Relaxed structures from a DFT study of Ga on Zr's site in ZrO2 (P21/c)

They can include metastable forms and reference structures, such as a clean host or a free molecule. Learned potentials proposed many of the starting structures, and made any amorphous part.

A periodic cell (GaO48Zr23, charge -1), relaxed in DD-RSH-CAM:
72
Lattice="6.0144 -5.2253 -5.2696 6.0144 5.2253 -5.2696 3.4302 0 10.5104" pbc="T T T"
O 8.574 0.932 -7.136
Zr 10.277 -0.241 -6.809
Zr 7.341 -2.871 -6.377
Zr 7.374 2.406 -6.378
O 9.036 -1.711 -6.025
O 10.969 1.26 -5.456
O 11.358 -1.288 -5.121
O 6.216 -1.214 -5.13
O 6.237 4.134 -5.045
O 8.033 -3.58 -4.497
O 8.132 1.699 -4.503
Zr 9.748 -2.433 -4.176
Zr 9.81 2.862 -4.163
Zr 12.067 0.213 -3.76
Zr 6.924 0.236 -3.748
O 8.602 -0.93 -3.404
O 5.453 -3.972 -2.864
O 5.376 1.324 -2.784
O 10.505 1.339 -2.805
O 5.802 -1.384 -2.503
O 10.941 -1.344 -2.496
O 5.788 3.836 -2.454
O 7.725 -4.333 -1.861
O 2.561 0.904 -1.877
O 7.7 0.908 -1.866
O 12.822 0.92 -1.895
Zr 4.247 -0.245 -1.547
Zr 9.396 -0.227 -1.539
Zr 14.56 -0.167 -1.526
Zr 6.519 -2.88 -1.153
Zr 6.489 2.381 -1.104
O 3.044 -1.701 -0.771
O 8.2 -1.71 -0.787
O 8.186 3.518 -0.764
O 4.931 1.258 -0.15
O 10.091 1.271 -0.156
O 5.364 -1.271 0.133
O 10.521 -1.266 0.129
O 12.421 1.689 0.745
O 7.273 -3.54 0.752
O 7.268 1.692 0.769
Zr 8.961 -2.392 1.086
Zr 8.952 2.852 1.107
Zr 6.06 0.222 1.509
Zr 11.216 0.229 1.513
Ga 1.031 0.166 1.652
O 2.597 -0.927 1.874
O 7.753 -0.92 1.851
O 12.894 -0.928 1.861
O 7.749 4.313 1.856
O 9.694 -3.9 2.416
O 4.508 1.331 2.472
O 9.667 1.342 2.472
O 4.935 -1.343 2.764
O 10.071 -1.342 2.754
O 10.081 3.884 2.78
O 6.847 0.938 3.377
Zr 3.379 -0.227 3.733
Zr 8.526 -0.218 3.727
Zr 5.66 2.401 4.149
Zr 5.638 -2.833 4.151
O 7.289 -1.652 4.483
O 7.355 3.56 4.496
O 9.075 -3.763 4.906
O 4.109 1.28 5.091
O 9.239 1.336 5.097
O 4.496 -1.27 5.405
O 6.44 1.711 6.011
Zr 8.154 -2.447 6.325
Zr 8.149 2.9 6.358
Zr 5.252 0.228 6.755
O 6.91 -0.942 7.108

A periodic cell (GaO48Zr23, charge -2, net moment 1 μB), relaxed in DD-RSH-CAM:
72
Lattice="6.0144 -5.2253 -5.2696 6.0144 5.2253 -5.2696 3.4302 0 10.5104" pbc="T T T"
O 8.534 0.911 -7.116
Zr 10.292 -0.218 -6.834
Zr 7.349 -2.862 -6.361
Zr 7.353 2.421 -6.361
O 9.038 -1.711 -6.041
O 10.951 1.267 -5.396
O 11.375 -1.28 -5.126
O 6.23 -1.238 -5.138
O 6.237 4.032 -5.129
O 8.065 -3.552 -4.501
O 8.116 1.728 -4.485
Zr 9.759 -2.417 -4.197
Zr 9.828 2.849 -4.172
Zr 6.922 0.231 -3.753
Zr 12.063 0.219 -3.758
O 8.626 -0.898 -3.419
O 5.4 -3.913 -2.8
O 5.391 1.341 -2.789
O 10.506 1.347 -2.777
O 5.845 -1.334 -2.518
O 10.943 -1.334 -2.497
O 5.83 3.882 -2.508
O 7.734 -4.312 -1.852
O 2.557 0.897 -1.873
O 7.693 0.917 -1.859
O 12.829 0.918 -1.887
Zr 4.251 -0.241 -1.549
Zr 9.385 -0.218 -1.541
Zr 14.574 -0.178 -1.535
Zr 6.493 -2.878 -1.147
Zr 6.475 2.412 -1.122
O 3.058 -1.716 -0.79
O 8.197 -1.696 -0.791
O 8.2 3.528 -0.783
O 4.932 1.267 -0.154
O 10.091 1.279 -0.148
O 5.371 -1.263 0.126
O 10.52 -1.26 0.125
O 7.265 -3.522 0.762
O 7.261 1.714 0.765
O 12.412 1.714 0.759
Zr 8.962 -2.385 1.075
Zr 8.958 2.858 1.089
Zr 6.065 0.233 1.504
Zr 11.218 0.237 1.529
Ga 1.053 0.166 1.652
O 7.76 -0.904 1.837
O 12.905 -0.896 1.828
O 7.758 4.322 1.846
O 2.658 -0.906 1.859
O 9.69 -3.889 2.419
O 4.52 1.342 2.472
O 9.644 1.359 2.473
O 10.069 -1.338 2.743
O 10.099 3.899 2.741
O 4.965 -1.337 2.763
O 6.847 0.934 3.381
Zr 3.39 -0.214 3.718
Zr 8.535 -0.221 3.725
Zr 5.658 2.41 4.148
Zr 5.646 -2.829 4.155
O 7.305 -1.661 4.475
O 7.333 3.562 4.478
O 9.105 -3.816 4.951
O 4.106 1.289 5.095
O 9.229 1.292 5.103
O 4.506 -1.261 5.391
O 6.432 1.722 6.013
Zr 8.164 -2.448 6.344
Zr 8.154 2.899 6.351
Zr 5.253 0.231 6.762
O 6.931 -0.918 7.095

A periodic cell (GaO48Zr23, charge -3), relaxed in DD-RSH-CAM:
72
Lattice="6.0144 -5.2253 -5.2696 6.0144 5.2253 -5.2696 3.4302 0 10.5104" pbc="T T T"
O 8.492 0.861 -7.115
Zr 10.283 -0.193 -6.833
Zr 7.378 -2.842 -6.353
Zr 7.332 2.411 -6.385
O 9.055 -1.633 -6.071
O 10.973 1.236 -5.328
O 6.253 -1.276 -5.131
O 11.418 -1.268 -5.116
O 8.178 -3.384 -4.556
O 8.107 1.745 -4.485
Zr 4.742 -2.463 -4.15
Zr 9.814 -2.364 -4.209
Zr 9.848 2.831 -4.172
Zr 6.926 0.216 -3.763
Zr 12.067 0.229 -3.731
O 8.659 -0.855 -3.421
O 5.376 1.277 -2.808
O 10.503 1.362 -2.752
O 5.128 -3.711 -2.56
O 5.881 -1.312 -2.517
O 10.946 -1.312 -2.493
O 5.609 3.703 -2.412
O 2.574 0.904 -1.882
O 7.699 0.921 -1.86
O 12.826 0.91 -1.874
O 7.759 -4.269 -1.729
Zr 4.262 -0.251 -1.566
Zr 14.574 -0.211 -1.556
Zr 9.385 -0.211 -1.532
Zr 6.485 -2.866 -1.115
Zr 6.472 2.378 -1.116
O 3.05 -1.713 -0.795
O 8.196 -1.681 -0.781
O 8.187 3.518 -0.792
O 4.944 1.259 -0.159
O 10.087 1.288 -0.144
O 5.376 -1.267 0.111
O 10.507 -1.252 0.13
O 7.255 -3.485 0.821
O 7.265 1.708 0.786
O 12.407 1.725 0.766
Zr 8.974 -2.39 1.087
Zr 8.964 2.852 1.072
Ga 1.103 0.184 1.539
Zr 6.065 0.218 1.529
Zr 11.22 0.237 1.517
O 7.784 -0.888 1.83
O 12.903 -0.873 1.79
O 7.769 4.325 1.84
O 2.821 -0.921 1.907
O 9.707 -3.904 2.404
O 4.533 1.362 2.476
O 9.636 1.368 2.468
O 10.077 -1.345 2.745
O 10.138 3.904 2.662
O 5.089 -1.339 2.769
O 6.856 0.935 3.392
Zr 3.38 -0.21 3.72
Zr 8.536 -0.238 3.733
Zr 5.658 -2.818 4.149
Zr 5.642 2.41 4.141
O 7.313 -1.656 4.484
O 7.21 3.614 4.478
O 9.082 -3.792 4.888
O 9.235 1.205 5.103
O 4.117 1.296 5.113
O 9.526 3.76 5.124
O 4.505 -1.257 5.359
O 6.443 1.705 6.009
Zr 8.113 2.872 6.33
Zr 5.245 0.218 6.75
O 6.942 -0.927 7.086

A periodic cell (GaO48Zr23, net moment 1 μB), relaxed in DD-RSH-CAM:
72
Lattice="6.0144 -5.2253 -5.2696 6.0144 5.2253 -5.2696 3.4302 0 10.5104" pbc="T T T"
O 8.565 0.935 -7.143
Zr 10.24 -0.232 -6.804
Zr 7.366 2.408 -6.372
O 9.04 -1.719 -5.988
O 10.967 1.27 -5.463
O 11.389 -1.265 -5.12
O 6.247 -1.238 -5.148
O 6.213 4.103 -5.032
O 8.042 -3.698 -4.466
O 8.139 1.677 -4.509
Zr 9.908 -2.351 -4.157
Zr 9.808 2.857 -4.173
Zr 6.928 0.221 -3.756
Zr 12.104 0.255 -3.757
O 8.596 -1 -3.404
O 5.439 -3.985 -2.877
O 5.384 1.316 -2.78
O 10.516 1.342 -2.808
O 5.794 -1.386 -2.517
O 10.965 -1.327 -2.52
O 5.787 3.836 -2.45
O 7.709 -4.336 -1.88
O 7.714 0.899 -1.884
O 12.843 0.944 -1.898
O 2.536 0.918 -1.812
Zr 4.24 -0.24 -1.543
Zr 9.406 -0.223 -1.544
Zr 14.567 -0.165 -1.512
Zr 6.511 -2.872 -1.166
Zr 6.516 2.361 -1.111
O 3.037 -1.704 -0.77
O 8.195 -1.697 -0.796
O 8.188 3.522 -0.77
O 10.093 1.28 -0.162
O 4.919 1.281 -0.141
O 5.361 -1.262 0.119
O 10.524 -1.257 0.105
O 7.28 -3.522 0.733
O 12.431 1.691 0.734
O 7.263 1.695 0.762
Zr 8.957 -2.376 1.054
Zr 8.949 2.859 1.109
Zr 6.056 0.216 1.509
Zr 11.216 0.244 1.496
O 7.749 -0.913 1.848
Ga 0.91 -0.019 1.771
O 2.584 -0.945 1.878
O 12.879 -0.942 1.875
O 7.761 4.329 1.862
O 9.696 -3.873 2.401
O 4.516 1.357 2.472
O 9.668 1.351 2.469
O 10.07 -1.323 2.725
O 4.928 -1.33 2.76
O 10.083 3.898 2.787
O 6.845 0.941 3.376
Zr 3.378 -0.217 3.729
Zr 8.513 -0.202 3.72
Zr 10.73 -2.808 4.045
Zr 5.636 -2.82 4.148
Zr 5.658 2.4 4.155
O 7.293 -1.638 4.489
O 7.35 3.556 4.499
O 9.123 -3.75 4.9
O 4.103 1.282 5.086
O 9.233 1.318 5.103
O 4.495 -1.265 5.409
O 6.423 1.704 6.021
Zr 8.15 -2.444 6.316
Zr 8.12 2.874 6.358
Zr 5.237 0.214 6.766
O 6.905 -0.929 7.116
